Relaxed structures: SnGe12Si3

In SnGe12Si3, one Ge atom in 24 (site 9 of 12) was replaced by B, Al or P. All runs used one cell of 32 atoms, in which the atoms and the lattice relaxed.

SnGe12Si3 (Pm), relaxed in r2SCAN (our DFT code):
{"group": "Pm", "cell": {"a": 6.966, "b": 4.017, "c": 13.313, "beta": 100.0}, "sites": [["Ge", "1a", 0.058, 0, 0.1878], ["Ge", "1a", 0.2578, 0, 0.753], ["Ge", "1a", 0.3152, 0, 0.9397], ["Ge", "1a", 0.5022, 0, 0.5025], ["Ge", "1a", 0.7943, 0, 0.4275], ["Ge", "1a", 0.9945, 0, 0.998], ["Ge", "1b", 0.0646, 0.5, 0.6976], ["Ge", "1b", 0.2525, 0.5, 0.2477], ["Ge", "1b", 0.3253, 0.5, 0.4353], ["Ge", "1b", 0.5047, 0.5, 0.9997], ["Ge", "1b", 0.5669, 0.5, 0.1857], ["Ge", "1b", 0.7448, 0.5, 0.7535], ["Si", "1a", 0.5647, 0, 0.6887], ["Si", "1a", 0.7456, 0, 0.2458], ["Si", "1b", 0.8105, 0.5, 0.9379], ["Sn", "1b", 0.9984, 0.5, 0.4995]]}

SnGe12Si3 (Pm), relaxed in HSE06 (our DFT code):
{"group": "Pm", "cell": {"a": 6.973, "b": 4.021, "c": 13.346, "beta": 99.98}, "sites": [["Ge", "1a", 0.0645, 0, 0.6973], ["Ge", "1a", 0.2523, 0, 0.2477], ["Ge", "1a", 0.325, 0, 0.4353], ["Ge", "1a", 0.5048, 0, 0.9998], ["Ge", "1a", 0.5669, 0, 0.1858], ["Ge", "1a", 0.7448, 0, 0.7534], ["Ge", "1b", 0.0577, 0.5, 0.1876], ["Ge", "1b", 0.258, 0.5, 0.753], ["Ge", "1b", 0.3152, 0.5, 0.9396], ["Ge", "1b", 0.5022, 0.5, 0.5026], ["Ge", "1b", 0.7947, 0.5, 0.4277], ["Ge", "1b", 0.9944, 0.5, 0.998], ["Si", "1a", 0.8104, 0, 0.9377], ["Si", "1b", 0.5648, 0.5, 0.6886], ["Si", "1b", 0.7457, 0.5, 0.2461], ["Sn", "1a", 0.9986, 0, 0.4996]]}

SnGe12Si3 (Pm), relaxed in LDA (CP2K):
{"group": "Pm", "cell": {"a": 6.869, "b": 3.962, "c": 13.118, "beta": 100.02}, "sites": [["Ge", "1a", 0.0645, 0, 0.6971], ["Ge", "1a", 0.2526, 0, 0.2478], ["Ge", "1a", 0.3246, 0, 0.4354], ["Ge", "1a", 0.5041, 0, 0.9996], ["Ge", "1a", 0.5666, 0, 0.1857], ["Ge", "1a", 0.7452, 0, 0.7533], ["Ge", "1b", 0.0587, 0.5, 0.1879], ["Ge", "1b", 0.257, 0.5, 0.7529], ["Ge", "1b", 0.3152, 0.5, 0.9396], ["Ge", "1b", 0.5017, 0.5, 0.5022], ["Ge", "1b", 0.7952, 0.5, 0.4284], ["Ge", "1b", 0.9953, 0.5, 0.9982], ["Si", "1a", 0.8108, 0, 0.938], ["Si", "1b", 0.5643, 0.5, 0.6887], ["Si", "1b", 0.7459, 0.5, 0.246], ["Sn", "1a", 0.9984, 0, 0.4993]]}

B substituting for Ge (site 9 of 12) in SnGe12Si3 (Pm), 1 in 24, relaxed in r2SCAN (our DFT code):
32
Lattice="0 -7.8832 0 6.9179 -3.9416 0.008 -2.2909 3.9416 13.0317" pbc="T T T"
Ge 3.429 -1.971 0.032
Ge 0.06 -7.839 0.091
Ge 3.382 -5.912 0.074
Ge 0.06 -3.986 0.091
Ge 4.62 -7.874 0.812
Ge 4.62 -3.951 0.812
Si 1.163 -1.971 0.825
Si 1.185 -5.912 1.104
Ge 4.555 -7.91 3.24
B 1.229 -5.912 3.19
Ge 4.555 -3.915 3.24
Ge 1.231 -1.971 3.221
Ge 6.031 -9.854 3.83
Si 2.188 -7.681 3.934
Ge 5.795 -5.912 3.896
Si 2.188 -4.144 3.934
Sn 5.756 -9.854 6.411
Ge 2.274 -7.852 6.383
Ge 2.274 -3.973 6.383
Sn 5.759 -5.912 6.473
Ge 3.341 -1.971 7.313
Ge 3.358 -5.912 7.376
Ge 0.126 -3.958 7.485
Ge 0.126 0.016 7.485
Ge 3.445 -5.912 9.813
Si 0.023 -3.94 9.847
Ge 3.442 -1.971 9.807
Si 0.023 -0.002 9.847
Ge 4.659 -7.873 10.643
Ge 1.14 -5.912 10.644
Ge 4.659 -3.952 10.643
Ge 1.128 -1.971 10.667

B substituting for Ge (site 9 of 12) in SnGe12Si3 (Pm), 1 in 24, relaxed in PBEsol (our DFT code):
32
Lattice="0 -7.8694 0 6.9094 -3.9347 0.0079 -2.2883 3.9347 13.0151" pbc="T T T"
Ge 3.425 -1.967 0.036
Ge 0.064 -7.821 0.096
Ge 3.372 -5.902 0.079
Ge 0.064 -3.983 0.096
Ge 4.616 -7.859 0.814
Ge 4.616 -3.945 0.814
Si 1.162 -1.967 0.824
Si 1.184 -5.902 1.115
Ge 4.548 -7.9 3.243
B 1.228 -5.902 3.189
Ge 4.548 -3.904 3.243
Ge 1.239 -1.967 3.219
Ge 6.036 -9.837 3.818
Si 2.181 -7.658 3.921
Ge 5.792 -5.902 3.884
Si 2.181 -4.146 3.921
Sn 5.746 -9.837 6.397
Ge 2.27 -7.837 6.362
Ge 2.27 -3.967 6.362
Sn 5.751 -5.902 6.459
Ge 3.331 -1.967 7.299
Ge 3.351 -5.902 7.365
Ge 0.126 -3.952 7.477
Ge 0.126 0.017 7.477
Ge 3.439 -5.902 9.8
Si 0.021 -3.933 9.837
Ge 3.436 -1.967 9.793
Si 0.021 -0.002 9.837
Ge 4.652 -7.859 10.632
Ge 1.137 -5.902 10.632
Ge 4.652 -3.946 10.632
Ge 1.125 -1.967 10.657

B substituting for Ge (site 9 of 12) in SnGe12Si3 (Pm), 1 in 24, relaxed in HSE06 (our DFT code):
32
Lattice="0 -7.9211 0 6.8823 -3.9605 -0.0025 -2.2989 3.9605 13.0869" pbc="T T T"
Ge 3.411 -1.98 0.025
Ge 0.065 -7.876 0.093
Ge 3.363 -5.941 0.068
Ge 0.065 -4.006 0.093
Ge 4.591 -7.912 0.811
Ge 4.591 -3.969 0.811
Si 1.153 -1.98 0.833
Si 1.177 -5.941 1.112
Ge 4.529 -7.952 3.242
B 1.215 -5.941 3.197
Ge 4.529 -3.93 3.242
Ge 1.223 -1.98 3.231
Ge 5.992 -9.901 3.839
Si 2.167 -7.713 3.942
Ge 5.749 -5.941 3.904
Si 2.167 -4.168 3.942
Sn 5.737 -9.901 6.424
Ge 2.26 -7.89 6.391
Ge 2.26 -3.991 6.391
Sn 5.73 -5.941 6.481
Ge 3.314 -1.98 7.344
Ge 3.323 -5.941 7.41
Ge 0.102 -3.973 7.517
Ge 0.102 0.012 7.517
Ge 3.417 -5.941 9.849
Ge 3.412 -1.98 9.842
Si 0.012 -3.959 9.882
Si 0.012 -0.001 9.882
Ge 4.619 -7.911 10.685
Ge 1.112 -5.941 10.688
Ge 4.619 -3.971 10.685
Ge 1.099 -1.98 10.712

B substituting for Ge (site 9 of 12) in SnGe12Si3 (Pm), 1 in 24, relaxed in LDA (CP2K):
32
Lattice="0 -7.7879 0 6.8095 -3.894 0.004 -2.2623 3.894 12.8422" pbc="T T T"
Ge 3.378 -1.947 0.03
Ge 0.057 -7.742 0.086
Ge 3.33 -5.841 0.071
Ge 0.057 -3.94 0.086
Ge 4.546 -7.779 0.801
Ge 4.546 -3.903 0.801
Si 1.14 -1.947 0.814
Si 1.163 -5.841 1.094
Ge 4.487 -7.816 3.193
B 1.198 -5.841 3.15
Ge 4.487 -3.866 3.193
Ge 1.21 -1.947 3.18
Ge 5.936 -9.735 3.781
Ge 5.699 -5.841 3.842
Si 2.15 -7.582 3.875
Si 2.15 -4.1 3.875
Sn 5.672 -9.735 6.321
Ge 2.239 -7.759 6.288
Ge 2.239 -3.923 6.288
Sn 5.667 -5.841 6.378
Ge 3.292 -1.947 7.198
Ge 3.303 -5.841 7.264
Ge 0.112 -3.906 7.362
Ge 0.112 0.012 7.362
Ge 3.387 -5.841 9.664
Si 0.017 -3.892 9.698
Ge 3.384 -1.947 9.658
Si 0.017 -0.002 9.698
Ge 4.575 -7.777 10.483
Ge 1.118 -5.841 10.488
Ge 4.575 -3.905 10.483
Ge 1.106 -1.947 10.511

Al substituting for Ge (site 9 of 12) in SnGe12Si3 (Pm), 1 in 24, relaxed in r2SCAN (our DFT code):
32
Lattice="0 -8.0128 0 6.9773 -4.0064 0.0092 -2.3085 4.0064 13.1762" pbc="T T T"
Ge 0.033 -8.007 0.021
Ge 0.033 -4.012 0.021
Ge 3.453 -2.003 0.019
Ge 4.637 -8.006 0.814
Si 1.173 -6.01 0.804
Ge 4.637 -4.014 0.814
Si 1.174 -2.003 0.833
Al 1.226 -6.01 3.242
Ge 4.584 -8.036 3.276
Ge 4.584 -3.983 3.276
Ge 1.229 -2.003 3.265
Ge 5.852 -10.016 3.953
Ge 5.825 -6.01 3.97
Si 2.312 -8.019 4.116
Si 2.312 -4 4.116
Sn 5.806 -10.016 6.539
Ge 2.339 -3.989 6.542
Ge 2.339 -0.017 6.542
Sn -1.15 -2.003 6.56
Ge 3.401 -6.01 7.462
Ge 3.408 -2.003 7.492
Ge 0.125 -4.018 7.555
Ge 0.125 0.012 7.555
Ge 3.483 -6.01 9.922
Si 0.031 -4.007 9.939
Ge 3.486 -2.003 9.922
Si 0.031 0.001 9.939
Ge 4.695 -8.019 10.725
Ge 1.148 -6.01 10.749
Ge 4.695 -4 10.725
Ge 1.158 -2.003 10.735
Ge 1.132 -2.003 13.169

Al substituting for Ge (site 9 of 12) in SnGe12Si3 (Pm), 1 in 24, relaxed in PBEsol (our DFT code):
32
Lattice="0 -8.0041 0 6.9709 -4.0021 0.0096 -2.3056 4.0021 13.1624" pbc="T T T"
Ge 0.032 -7.999 0.025
Ge 0.032 -4.007 0.025
Ge 3.448 -2.001 0.022
Ge 4.632 -7.996 0.816
Si 1.171 -6.003 0.804
Ge 4.632 -4.01 0.816
Si 1.171 -2.001 0.833
Al 1.236 -6.003 3.236
Ge 4.578 -8.03 3.277
Ge 4.578 -3.977 3.277
Ge 1.229 -2.001 3.261
Ge 5.857 -10.005 3.94
Ge 5.819 -6.003 3.962
Si 2.308 -8.011 4.111
Si 2.308 -3.995 4.111
Sn 5.805 -10.005 6.525
Ge 2.339 -3.982 6.532
Ge 2.339 -0.02 6.532
Sn 5.818 -6.003 6.56
Ge 3.393 -6.003 7.455
Ge 0.126 -4.013 7.548
Ge 3.411 -2.001 7.485
Ge 0.126 0.011 7.548
Ge 3.479 -6.003 9.913
Si 0.03 -4.003 9.931
Ge 3.485 -2.001 9.914
Si 0.03 0 9.931
Ge 4.692 -8.01 10.717
Ge 1.145 -6.003 10.739
Ge 4.692 -3.996 10.717
Ge 1.157 -2.001 10.722
Ge 1.13 -2.001 13.156

Al substituting for Ge (site 9 of 12) in SnGe12Si3 (Pm), 1 in 24, relaxed in LDA (CP2K):
32
Lattice="0 -7.9114 0 6.8732 -3.9557 0.0067 -2.2786 3.9557 12.9884" pbc="T T T"
Ge 0.027 -7.907 0.016
Ge 0.027 -3.96 0.016
Ge 3.405 -1.978 0.017
Ge 4.566 -7.904 0.802
Si 1.152 -5.934 0.791
Ge 4.566 -3.963 0.802
Si 1.153 -1.978 0.819
Ge 4.522 -7.935 3.228
Al 1.21 -5.934 3.195
Ge 4.522 -3.932 3.228
Ge 1.207 -1.978 3.22
Ge 5.766 -9.889 3.905
Ge 5.734 -5.934 3.918
Si 2.278 -7.918 4.06
Si 2.278 -3.949 4.06
Sn 5.719 -9.889 6.45
Ge 2.305 -3.938 6.453
Sn -1.134 -1.978 6.47
Ge 2.305 -0.018 6.453
Ge 3.351 -5.934 7.353
Ge 0.113 -3.966 7.435
Ge 3.36 -1.978 7.384
Ge 0.113 0.01 7.435
Ge 3.428 -5.934 9.777
Si 0.026 -3.956 9.795
Ge 3.432 -1.978 9.777
Si 0.026 0 9.795
Ge 4.616 -7.918 10.569
Ge 1.129 -5.934 10.594
Ge 4.616 -3.949 10.569
Ge 1.139 -1.978 10.581
Ge 1.114 -1.978 12.979

P substituting for Ge (site 9 of 12) in SnGe12Si3 (Pm), 1 in 24, relaxed in r2SCAN (our DFT code):
32
Lattice="0 -8.0438 0 6.9831 -4.0219 0.0049 -2.3184 4.0219 13.0635" pbc="T T T"
Ge 3.461 -6.033 0.03
Ge 3.457 -2.011 0.007
Ge 0.041 -8.042 0.056
Ge 0.041 -4.024 0.056
Ge 4.643 -8.047 0.779
Ge 4.643 -4.019 0.779
Si 1.187 -2.011 0.805
Si 1.191 -6.033 0.874
Ge 4.605 -8.024 3.214
P 1.226 -6.033 3.218
Ge 4.605 -4.041 3.214
Ge 1.204 -2.011 3.207
Ge 5.83 -10.055 3.935
Si 2.313 -8.018 4.042
Ge 5.831 -6.033 3.951
Si 2.313 -4.048 4.042
Ge 2.312 -8.022 6.488
Sn -1.139 -6.033 6.536
Ge 2.312 -4.043 6.488
Sn -1.154 -2.011 6.538
Ge 3.393 -2.011 7.343
Ge 3.404 -6.033 7.388
Ge 0.106 -4.018 7.483
Ge 0.106 -0.004 7.483
Ge 3.479 -6.033 9.846
Ge 3.477 -2.011 9.838
Si 0.027 -4.021 9.864
Si 0.027 0 9.864
Ge 4.702 -8.038 10.624
Ge 1.137 -6.033 10.636
Ge 4.702 -4.028 10.624
Ge 1.127 -2.011 10.646

P substituting for Ge (site 9 of 12) in SnGe12Si3 (Pm), 1 in 24, relaxed in PBEsol (our DFT code):
32
Lattice="0 -8.0422 0 6.9782 -4.0211 0.0046 -2.3173 4.0211 13.0427" pbc="T T T"
Ge 3.458 -6.032 0.033
Ge 3.453 -2.011 0.008
Ge 0.043 -8.039 0.056
Ge 0.043 -4.024 0.056
Ge 4.641 -8.047 0.775
Ge 4.641 -4.017 0.775
Si 1.185 -2.011 0.8
Si 1.19 -6.032 0.875
Ge 4.603 -8.022 3.209
P 1.222 -6.032 3.215
Ge 4.603 -4.042 3.209
Ge 1.206 -2.011 3.199
Ge 5.83 -10.053 3.932
Ge 5.83 -6.032 3.944
Si 2.309 -8.013 4.033
Si 2.309 -4.05 4.033
Ge 2.309 -8.019 6.472
Sn -1.136 -6.032 6.531
Ge 2.309 -4.045 6.472
Sn -1.153 -2.011 6.529
Ge 3.388 -2.011 7.323
Ge 3.401 -6.032 7.376
Ge 0.106 -4.016 7.476
Ge 0.106 -0.005 7.476
Ge 3.476 -6.032 9.832
Ge 3.473 -2.011 9.82
Si 0.025 -4.021 9.854
Si 0.025 0 9.854
Ge 4.698 -8.037 10.605
Ge 1.134 -6.032 10.616
Ge 4.698 -4.027 10.605
Ge 1.123 -2.011 10.629

P substituting for Ge (site 9 of 12) in SnGe12Si3 (Pm), 1 in 24, relaxed in HSE06 (our DFT code):
32
Lattice="0 -8.0473 0 6.9818 -4.0236 0.0024 -2.3225 4.0236 13.0729" pbc="T T T"
Ge 3.457 -6.035 0.031
Ge 3.456 -2.012 0.004
Ge 0.043 -8.044 0.06
Ge 0.043 -4.027 0.06
Ge 4.643 -8.05 0.779
Ge 4.643 -4.021 0.779
Si 1.185 -2.012 0.808
Si 1.192 -6.035 0.888
Ge 4.599 -8.028 3.215
P 1.23 -6.035 3.233
Ge 4.599 -4.043 3.215
Ge 1.205 -2.012 3.212
Ge 5.823 -10.059 3.932
Si 2.311 -8.024 4.038
Ge 5.828 -6.035 3.951
Si 2.311 -4.047 4.038
Ge 2.31 -8.028 6.487
Sn -1.144 -6.035 6.535
Ge 2.31 -4.043 6.487
Sn -1.156 -2.012 6.539
Ge 3.394 -2.012 7.349
Ge 3.403 -6.035 7.388
Ge 0.1 -4.021 7.482
Ge 0.1 -0.003 7.482
Ge 3.475 -6.035 9.849
Ge 3.473 -2.012 9.848
Si 0.023 -4.024 9.866
Si 0.023 0 9.866
Ge 4.7 -8.04 10.635
Ge 1.132 -6.035 10.64
Ge 4.7 -4.031 10.635
Ge 1.12 -2.012 10.654

P substituting for Ge (site 9 of 12) in SnGe12Si3 (Pm), 1 in 24, relaxed in LDA (CP2K):
32
Lattice="0 -7.9396 0 6.8667 -3.9698 -0.002 -2.2925 3.9698 12.8676" pbc="T T T"
Ge 3.408 -5.955 0.028
Ge 3.403 -1.985 0.003
Ge 0.037 -7.937 0.056
Ge 0.037 -3.973 0.056
Ge 4.565 -7.943 0.767
Ge 4.565 -3.966 0.767
Si 1.165 -1.985 0.793
Si 1.17 -5.955 0.858
Ge 4.529 -7.918 3.163
P 1.209 -5.955 3.178
Ge 4.529 -3.992 3.163
Ge 1.179 -1.985 3.163
Ge 5.727 -9.925 3.875
Ge 5.729 -5.955 3.892
Si 2.267 -7.921 3.978
Si 2.267 -3.988 3.978
Ge 2.269 -7.919 6.387
Sn -1.125 -5.955 6.438
Ge 2.269 -3.991 6.387
Sn -1.14 -1.985 6.441
Ge 3.333 -1.985 7.224
Ge 3.345 -5.955 7.268
Ge 0.092 -3.966 7.358
Ge 0.092 -0.003 7.358
Ge 3.412 -5.955 9.688
Si 0.015 -3.97 9.711
Ge 3.411 -1.985 9.684
Si 0.015 0 9.711
Ge 4.608 -7.932 10.461
Ge 1.11 -5.955 10.473
Ge 4.608 -3.977 10.461
Ge 1.1 -1.985 10.485
